Relaxed structures: Sn3SSe5

A uniaxial stress strained Sn3SSe5 along [0001]. Positive strain is tensile. The atoms and the rest of the lattice relaxed, so that the only stress is the imposed one.

Sn3SSe5 (P3m1), -1.5% uniaxial strain along [0001], relaxed in PBE+D3(BJ) (GPAW):
{"group": "P3m1", "cell": {"a": 3.814, "c": 17.628}, "sites": [["S", "1b", "1/3", "2/3", 0.4206], ["Se", "1b", "1/3", "2/3", 0.0914], ["Se", "1b", "1/3", "2/3", 0.7533], ["Se", "1c", "2/3", "1/3", 0.2492], ["Se", "1c", "2/3", "1/3", 0.5725], ["Se", "1c", "2/3", "1/3", 0.9103], ["Sn", "1a", 0, 0, 0.0008], ["Sn", "1a", 0, 0, 0.3392], ["Sn", "1a", 0, 0, 0.6627]]}

Sn3SSe5 (P3m1), -3% uniaxial strain along [0001], relaxed in PBE+D3(BJ) (GPAW):
{"group": "P3m1", "cell": {"a": 3.824, "c": 17.36}, "sites": [["S", "1b", "1/3", "2/3", 0.4216], ["Se", "1b", "1/3", "2/3", 0.0925], ["Se", "1b", "1/3", "2/3", 0.7542], ["Se", "1c", "2/3", "1/3", 0.2484], ["Se", "1c", "2/3", "1/3", 0.5713], ["Se", "1c", "2/3", "1/3", 0.9093], ["Sn", "1a", 0, 0, 0.0008], ["Sn", "1a", 0, 0, 0.3394], ["Sn", "1a", 0, 0, 0.6625]]}

Sn3SSe5 (P3m1), -4.5% uniaxial strain along [0001], relaxed in PBE+D3(BJ) (GPAW):
{"group": "P3m1", "cell": {"a": 3.835, "c": 17.092}, "sites": [["S", "1b", "1/3", "2/3", 0.4227], ["Se", "1b", "1/3", "2/3", 0.0935], ["Se", "1b", "1/3", "2/3", 0.755], ["Se", "1c", "2/3", "1/3", 0.2476], ["Se", "1c", "2/3", "1/3", 0.5701], ["Se", "1c", "2/3", "1/3", 0.9083], ["Sn", "1a", 0, 0, 0.0008], ["Sn", "1a", 0, 0, 0.3396], ["Sn", "1a", 0, 0, 0.6623]]}

Sn3SSe5 (P3m1), -4.5% uniaxial strain along [0001], other dimensions held, relaxed in PBE+D3(BJ) (GPAW):
{"group": "P3m1", "cell": {"a": 3.806, "c": 17.092}, "sites": [["S", "1b", "1/3", "2/3", 0.4231], ["Se", "1b", "1/3", "2/3", 0.0939], ["Se", "1b", "1/3", "2/3", 0.7555], ["Se", "1c", "2/3", "1/3", 0.2471], ["Se", "1c", "2/3", "1/3", 0.5697], ["Se", "1c", "2/3", "1/3", 0.9079], ["Sn", "1a", 0, 0, 0.0008], ["Sn", "1a", 0, 0, 0.3395], ["Sn", "1a", 0, 0, 0.6623]]}
